Relaxed structures: CaBe2P2

Films of CaBe2P2 were cut with (11-20) or (10-11) faces. Each has the bulk's composition, and bare surfaces. The in-plane lattice was held at the bulk's, and all atoms relaxed.

CaBe2P2 (P-3m1), relaxed in HSE06 (VASP):
{"group": "P-3m1", "cell": {"a": 3.732, "c": 6.607}, "sites": [["Be", "2d", "1/3", "2/3", 0.3774], ["Ca", "1a", 0, 0, 0], ["P", "2d", "1/3", "2/3", 0.7149]]}

The (11-20) surface of CaBe2P2 (P-3m1), 9.3 Å film, relaxed in HSE06 (VASP):
25
Lattice="6.6072 0 0 0 6.4634 0 0 0 20.4305" pbc="T T F"
P 1.931 1.089 6.439
Ca 0 3.232 6.407
P 4.676 5.375 6.439
Be 3.961 0.881 6.858
Be 2.647 5.583 6.858
Ca 0 0 8.256
Be 2.482 2.121 8.333
P 4.757 2.196 8.34
P 1.85 4.268 8.34
Be 4.125 4.343 8.333
P 1.898 1.08 10.215
Be 4.12 1.06 10.215
Ca 0 3.232 10.215
Be 2.488 5.403 10.215
P 4.709 5.383 10.215
Be 2.482 2.121 12.097
P 4.757 2.196 12.09
P 1.85 4.268 12.09
Be 4.125 4.343 12.097
Ca 0 0 12.174
Be 3.961 0.881 13.572
Be 2.647 5.583 13.572
P 1.931 1.089 13.991
Ca 0 3.232 14.024
P 4.676 5.375 13.991

The (11-20) surface of CaBe2P2 (P-3m1), 9.3 Å film, relaxed in PBEsol (Quantum ESPRESSO):
25
Lattice="6.5347 0 0 0 6.4281 0 0 0 20.4305" pbc="T T F"
P 1.891 1.088 6.449
Ca 0 3.214 6.437
P 4.643 5.34 6.449
Be 3.925 0.877 6.866
Be 2.61 5.551 6.866
Ca 0 0 8.271
Be 2.45 2.11 8.341
Be 4.085 4.318 8.341
P 4.716 2.184 8.352
P 1.819 4.244 8.352
P 1.861 1.075 10.215
Be 4.079 1.056 10.215
Ca 0 3.214 10.215
Be 2.455 5.372 10.215
P 4.674 5.353 10.215
Be 2.45 2.11 12.089
P 4.716 2.184 12.079
P 1.819 4.244 12.079
Be 4.085 4.318 12.089
Ca 0 0 12.159
Be 3.925 0.877 13.565
Be 2.61 5.551 13.565
P 1.891 1.088 13.981
Ca 0 3.214 13.993
P 4.643 5.34 13.981

The (11-20) surface of CaBe2P2 (P-3m1), 9.3 Å film, relaxed in r2SCAN (VASP):
25
Lattice="6.6121 0 0 0 6.4872 0 0 0 20.4305" pbc="T T F"
P 1.93 1.093 6.433
Ca 0 3.244 6.393
P 4.683 5.394 6.433
Be 3.964 0.881 6.844
Be 2.648 5.606 6.844
Ca 0 0 8.253
Be 2.485 2.135 8.324
P 4.764 2.199 8.33
P 1.848 4.288 8.33
Be 4.127 4.352 8.324
P 1.897 1.089 10.215
Be 4.12 1.06 10.215
Ca 0 3.244 10.215
Be 2.492 5.427 10.215
P 4.715 5.399 10.215
Be 2.485 2.135 12.106
P 4.764 2.199 12.1
P 1.848 4.288 12.1
Be 4.127 4.352 12.106
Ca 0 0 12.178
Be 3.964 0.881 13.587
Be 2.648 5.606 13.587
P 1.93 1.093 13.997
Ca 0 3.244 14.037
P 4.683 5.394 13.997

The (10-11) surface of CaBe2P2 (P-3m1), 8.7 Å film, relaxed in HSE06 (VASP):
15
Lattice="3.7317 0 0 -1.8658 7.3552 0 0 0 20.451" pbc="T T F"
Be 0 5.569 7.007
P 1.866 6.597 7.157
Ca 1.866 1.388 7.26
P 0 3.549 7.442
Be 1.866 4.537 8.223
Be 1.866 7.019 9.392
P 1.866 0.694 10.045
Ca 0 2.862 10.226
P 1.866 5.03 10.406
Be 0 6.061 11.059
Be 1.866 1.187 12.228
P 0 2.175 13.009
Ca 1.866 4.336 13.191
P 0 6.482 13.294
Be 0 0.155 13.444

The (10-11) surface of CaBe2P2 (P-3m1), 8.7 Å film, relaxed in PBEsol (Quantum ESPRESSO):
15
Lattice="3.7112 0 0 -1.8556 7.2823 0 0 0 20.451" pbc="T T F"
Be 0 5.503 7.035
P 1.856 6.533 7.174
Ca 1.856 1.355 7.292
P 0 3.481 7.457
Be 1.856 4.475 8.226
Be 1.856 6.954 9.399
P 1.856 0.701 10.048
Ca 0 2.834 10.226
P 1.856 4.967 10.403
Be 0 5.995 11.052
Be 1.856 1.192 12.225
P 0 2.186 12.994
Ca 1.856 4.312 13.159
P 0 6.417 13.277
Be 0 0.164 13.416

The (10-11) surface of CaBe2P2 (P-3m1), 8.7 Å film, relaxed in r2SCAN (VASP):
15
Lattice="3.7454 0 0 -1.8727 7.3649 0 0 0 20.451" pbc="T T F"
Be 0 5.571 6.997
P 1.873 6.601 7.15
Ca 1.873 1.384 7.253
P 0 3.547 7.435
Be 1.873 4.54 8.208
Be 1.873 7.028 9.393
P 1.873 0.699 10.046
Ca 0 2.866 10.226
P 1.873 5.033 10.405
Be 0 6.068 11.058
Be 1.873 1.191 12.243
P 0 2.184 13.016
Ca 1.873 4.348 13.198
P 0 6.495 13.301
Be 0 0.161 13.454
